Relaxed structures: In3Al2P4Sb

A uniaxial stress strained In3Al2P4Sb along [100]. Positive strain is tensile. Indices refer to the conventional cell of the ordered crystal (Imm2). On the tetragonal axes of the simpler crystal in which Al and In aren't told apart, [100] is of the type <100>. The atoms and the rest of the lattice relaxed, so that the only stress is the imposed one.

In3Al2P4Sb (Imm2), relaxed in HSE06:
{"group": "Imm2", "cell": {"a": 4.125, "b": 4.152, "c": 29.318}, "sites": [["Al", "2b", 0, 0.5, 0.447], ["Al", "2b", 0, 0.5, 0.657], ["In", "2b", 0, 0.5, 0.0408], ["In", "2b", 0, 0.5, 0.2517], ["In", "2b", 0, 0.5, 0.8532], ["P", "2a", 0, 0, 0.2004], ["P", "2a", 0, 0, 0.4046], ["P", "2a", 0, 0, 0.8026], ["P", "2a", 0, 0, 0.9898], ["Sb", "2a", 0, 0, 0.6029]]}

In3Al2P4Sb (Imm2), -1.6% uniaxial strain along [100], relaxed in HSE06:
{"group": "Imm2", "cell": {"a": 4.06, "b": 4.153, "c": 29.549}, "sites": [["Al", "2a", 0, 0, 0.4469], ["Al", "2a", 0, 0, 0.6567], ["In", "2a", 0, 0, 0.0406], ["In", "2a", 0, 0, 0.2514], ["In", "2a", 0, 0, 0.8528], ["P", "2b", 0, 0.5, 0.2006], ["P", "2b", 0, 0.5, 0.4048], ["P", "2b", 0, 0.5, 0.8028], ["P", "2b", 0, 0.5, 0.9902], ["Sb", "2b", 0, 0.5, 0.6031]]}

In3Al2P4Sb (Imm2), -1.6% uniaxial strain along [100], relaxed in PBEsol:
{"group": "Imm2", "cell": {"a": 4.053, "b": 4.146, "c": 29.391}, "sites": [["Al", "2b", 0, 0.5, 0.4468], ["Al", "2b", 0, 0.5, 0.6569], ["In", "2b", 0, 0.5, 0.0404], ["In", "2b", 0, 0.5, 0.2515], ["In", "2b", 0, 0.5, 0.8529], ["P", "2a", 0, 0, 0.2007], ["P", "2a", 0, 0, 0.4048], ["P", "2a", 0, 0, 0.8029], ["P", "2a", 0, 0, 0.9901], ["Sb", "2a", 0, 0, 0.6031]]}

In3Al2P4Sb (Imm2), -1.6% uniaxial strain along [100], relaxed in r2SCAN:
{"group": "Imm2", "cell": {"a": 4.065, "b": 4.159, "c": 29.554}, "sites": [["Al", "2b", 0, 0.5, 0.4469], ["Al", "2b", 0, 0.5, 0.6568], ["In", "2b", 0, 0.5, 0.0406], ["In", "2b", 0, 0.5, 0.2514], ["In", "2b", 0, 0.5, 0.8529], ["P", "2a", 0, 0, 0.2005], ["P", "2a", 0, 0, 0.4049], ["P", "2a", 0, 0, 0.8029], ["P", "2a", 0, 0, 0.9901], ["Sb", "2a", 0, 0, 0.6032]]}

In3Al2P4Sb (Imm2), -0.8% uniaxial strain along [100], relaxed in HSE06:
{"group": "Imm2", "cell": {"a": 4.093, "b": 4.152, "c": 29.434}, "sites": [["Al", "2a", 0, 0, 0.447], ["Al", "2a", 0, 0, 0.6569], ["In", "2a", 0, 0, 0.0407], ["In", "2a", 0, 0, 0.2515], ["In", "2a", 0, 0, 0.853], ["P", "2b", 0, 0.5, 0.2005], ["P", "2b", 0, 0.5, 0.4047], ["P", "2b", 0, 0.5, 0.8027], ["P", "2b", 0, 0.5, 0.99], ["Sb", "2b", 0, 0.5, 0.603]]}

In3Al2P4Sb (Imm2), -0.8% uniaxial strain along [100], relaxed in PBEsol:
{"group": "Imm2", "cell": {"a": 4.086, "b": 4.145, "c": 29.268}, "sites": [["Al", "2a", 0, 0, 0.4469], ["Al", "2a", 0, 0, 0.657], ["In", "2a", 0, 0, 0.0405], ["In", "2a", 0, 0, 0.2516], ["In", "2a", 0, 0, 0.853], ["P", "2b", 0, 0.5, 0.2006], ["P", "2b", 0, 0.5, 0.4047], ["P", "2b", 0, 0.5, 0.8028], ["P", "2b", 0, 0.5, 0.9899], ["Sb", "2b", 0, 0.5, 0.6029]]}

In3Al2P4Sb (Imm2), -0.8% uniaxial strain along [100], relaxed in r2SCAN:
{"group": "Imm2", "cell": {"a": 4.098, "b": 4.158, "c": 29.436}, "sites": [["Al", "2a", 0, 0, 0.4469], ["Al", "2a", 0, 0, 0.6569], ["In", "2a", 0, 0, 0.0406], ["In", "2a", 0, 0, 0.2516], ["In", "2a", 0, 0, 0.8531], ["P", "2b", 0, 0.5, 0.2004], ["P", "2b", 0, 0.5, 0.4048], ["P", "2b", 0, 0.5, 0.8028], ["P", "2b", 0, 0.5, 0.9899], ["Sb", "2b", 0, 0.5, 0.6031]]}

In3Al2P4Sb (Imm2), +0.8% uniaxial strain along [100], relaxed in HSE06:
{"group": "Imm2", "cell": {"a": 4.151, "b": 4.159, "c": 29.196}, "sites": [["Al", "2b", 0, 0.5, 0.0529], ["Al", "2b", 0, 0.5, 0.8429], ["In", "2b", 0, 0.5, 0.2481], ["In", "2b", 0, 0.5, 0.4591], ["In", "2b", 0, 0.5, 0.6466], ["P", "2a", 0, 0, 0.0104], ["P", "2a", 0, 0, 0.1975], ["P", "2a", 0, 0, 0.5955], ["P", "2a", 0, 0, 0.7997], ["Sb", "2a", 0, 0, 0.3973]]}

In3Al2P4Sb (Imm2), +0.8% uniaxial strain along [100], relaxed in PBEsol:
{"group": "Imm2", "cell": {"a": 4.144, "b": 4.152, "c": 29.015}, "sites": [["Al", "2b", 0, 0.5, 0.053], ["Al", "2b", 0, 0.5, 0.8427], ["In", "2b", 0, 0.5, 0.248], ["In", "2b", 0, 0.5, 0.4594], ["In", "2b", 0, 0.5, 0.6466], ["P", "2a", 0, 0, 0.0106], ["P", "2a", 0, 0, 0.1974], ["P", "2a", 0, 0, 0.5955], ["P", "2a", 0, 0, 0.7996], ["Sb", "2a", 0, 0, 0.3974]]}

In3Al2P4Sb (Imm2), +0.8% uniaxial strain along [100], relaxed in r2SCAN:
{"group": "Imm2", "cell": {"a": 4.157, "b": 4.164, "c": 29.193}, "sites": [["Al", "2b", 0, 0.5, 0.0529], ["Al", "2b", 0, 0.5, 0.8428], ["In", "2b", 0, 0.5, 0.2481], ["In", "2b", 0, 0.5, 0.4592], ["In", "2b", 0, 0.5, 0.6466], ["P", "2a", 0, 0, 0.0106], ["P", "2a", 0, 0, 0.1974], ["P", "2a", 0, 0, 0.5954], ["P", "2a", 0, 0, 0.7998], ["Sb", "2a", 0, 0, 0.3972]]}

In3Al2P4Sb (Imm2), +1.6% uniaxial strain along [100], relaxed in HSE06:
{"group": "Imm2", "cell": {"a": 4.15, "b": 4.192, "c": 29.075}, "sites": [["Al", "2b", 0, 0.5, 0.0528], ["Al", "2b", 0, 0.5, 0.8427], ["In", "2b", 0, 0.5, 0.248], ["In", "2b", 0, 0.5, 0.459], ["In", "2b", 0, 0.5, 0.6465], ["P", "2a", 0, 0, 0.0106], ["P", "2a", 0, 0, 0.1976], ["P", "2a", 0, 0, 0.5956], ["P", "2a", 0, 0, 0.7998], ["Sb", "2a", 0, 0, 0.3974]]}

In3Al2P4Sb (Imm2), +1.6% uniaxial strain along [100], relaxed in PBEsol:
{"group": "Imm2", "cell": {"a": 4.144, "b": 4.185, "c": 28.885}, "sites": [["Al", "2a", 0, 0, 0.0529], ["Al", "2a", 0, 0, 0.8425], ["In", "2a", 0, 0, 0.2479], ["In", "2a", 0, 0, 0.4593], ["In", "2a", 0, 0, 0.6464], ["P", "2b", 0, 0.5, 0.0108], ["P", "2b", 0, 0.5, 0.1975], ["P", "2b", 0, 0.5, 0.5956], ["P", "2b", 0, 0.5, 0.7997], ["Sb", "2b", 0, 0.5, 0.3975]]}

In3Al2P4Sb (Imm2), +1.6% uniaxial strain along [100], relaxed in r2SCAN:
{"group": "Imm2", "cell": {"a": 4.157, "b": 4.197, "c": 29.069}, "sites": [["Al", "2b", 0, 0.5, 0.0529], ["Al", "2b", 0, 0.5, 0.8427], ["In", "2b", 0, 0.5, 0.248], ["In", "2b", 0, 0.5, 0.4591], ["In", "2b", 0, 0.5, 0.6464], ["P", "2a", 0, 0, 0.0108], ["P", "2a", 0, 0, 0.1975], ["P", "2a", 0, 0, 0.5955], ["P", "2a", 0, 0, 0.7999], ["Sb", "2a", 0, 0, 0.3973]]}

In3Al2P4Sb (Imm2), +1.6% uniaxial strain along [100], other dimensions held, relaxed in HSE06:
{"group": "Imm2", "cell": {"a": 4.152, "b": 4.192, "c": 29.316}, "sites": [["Al", "2a", 0, 0, 0.0528], ["Al", "2a", 0, 0, 0.8428], ["In", "2a", 0, 0, 0.248], ["In", "2a", 0, 0, 0.4589], ["In", "2a", 0, 0, 0.6466], ["P", "2b", 0, 0.5, 0.0104], ["P", "2b", 0, 0.5, 0.1976], ["P", "2b", 0, 0.5, 0.5957], ["P", "2b", 0, 0.5, 0.7998], ["Sb", "2b", 0, 0.5, 0.3974]]}

In3Al2P4Sb (Imm2), +1.6% uniaxial strain along [100], other dimensions held, relaxed in PBEsol:
{"group": "Imm2", "cell": {"a": 4.145, "b": 4.185, "c": 29.142}, "sites": [["Al", "2a", 0, 0, 0.0529], ["Al", "2a", 0, 0, 0.8426], ["In", "2a", 0, 0, 0.2479], ["In", "2a", 0, 0, 0.4592], ["In", "2a", 0, 0, 0.6465], ["P", "2b", 0, 0.5, 0.0106], ["P", "2b", 0, 0.5, 0.1975], ["P", "2b", 0, 0.5, 0.5956], ["P", "2b", 0, 0.5, 0.7997], ["Sb", "2b", 0, 0.5, 0.3975]]}

In3Al2P4Sb (Imm2), +1.6% uniaxial strain along [100], other dimensions held, relaxed in r2SCAN:
{"group": "Imm2", "cell": {"a": 4.158, "b": 4.197, "c": 29.317}, "sites": [["Al", "2a", 0, 0, 0.0528], ["Al", "2a", 0, 0, 0.8427], ["In", "2a", 0, 0, 0.248], ["In", "2a", 0, 0, 0.459], ["In", "2a", 0, 0, 0.6465], ["P", "2b", 0, 0.5, 0.0106], ["P", "2b", 0, 0.5, 0.1976], ["P", "2b", 0, 0.5, 0.5955], ["P", "2b", 0, 0.5, 0.7999], ["Sb", "2b", 0, 0.5, 0.3973]]}
